Crystal record: Pb2CuWO6 (I4/m)

The starting structure is that of Sr2CdWO6 (I4/m), with Sr replaced by Pb and Cd replaced by Cu.

The geometry is from PBEsol (VASP, 520 eV cutoff) under symmetry constraints. Values from the machine-learned potential PET-OMat-S follow a separate relaxation.

Computing times, on virtual CPUs of a shared server
Method | k-points | One run
PBEsol (VASP) | 8×8×8 | 4 min on 16 CPUs
PET-OMat-S | n/a | under 1 s on 1 CPU
One run is the wall time to compute the 10-atom cell from scratch, at fixed geometry with those k-points, plus any analysis of its bands, orbitals and charges, which differs between methods.

A machine-learned potential finds that this structure, once disturbed, distorts and gains at least 5 meV per atom. The density of states is a broadened average over interpolated bands, and can be 20% or more from the value at the Fermi level itself. PBEsol often misses the gap of magnetic compounds like this one. The spins were started parallel, and another order may lie lower.

Formation energy (eV/atom): PBEsol gives −1.478
Spin moment per atom (μB): PBEsol gives 0.08
Volume per atom (Å³): PBEsol gives 12.63, PET-OMat-S gives 13.30
Density of states at E_F (states/eV per atom): PBEsol gives 0.12

It has no band gap in PBEsol, and the states at the Fermi level are mainly Cu d and O p.

At 0 K, PET-OMat-S finds it unstable, with imaginary vibration at the zone centre (down to 76i cm⁻¹).

The crystal is tetragonal (I4/m). Its primitive cell in extended XYZ format, in Å:
10
Lattice="4.4378 0 3.7723 4.4378 0 -3.7723 -4.4378 3.7723 0" pbc="T T T"
O 4.438 1.898 0.418
O 0 3.354 1.898
O 4.438 0.418 -1.898
O 0 1.874 -0.418
O 1.951 0 0
O 6.924 0 0
Cu 4.438 0 0
W 0 0 0
Pb 2.219 1.886 -1.886
Pb 2.219 1.886 1.886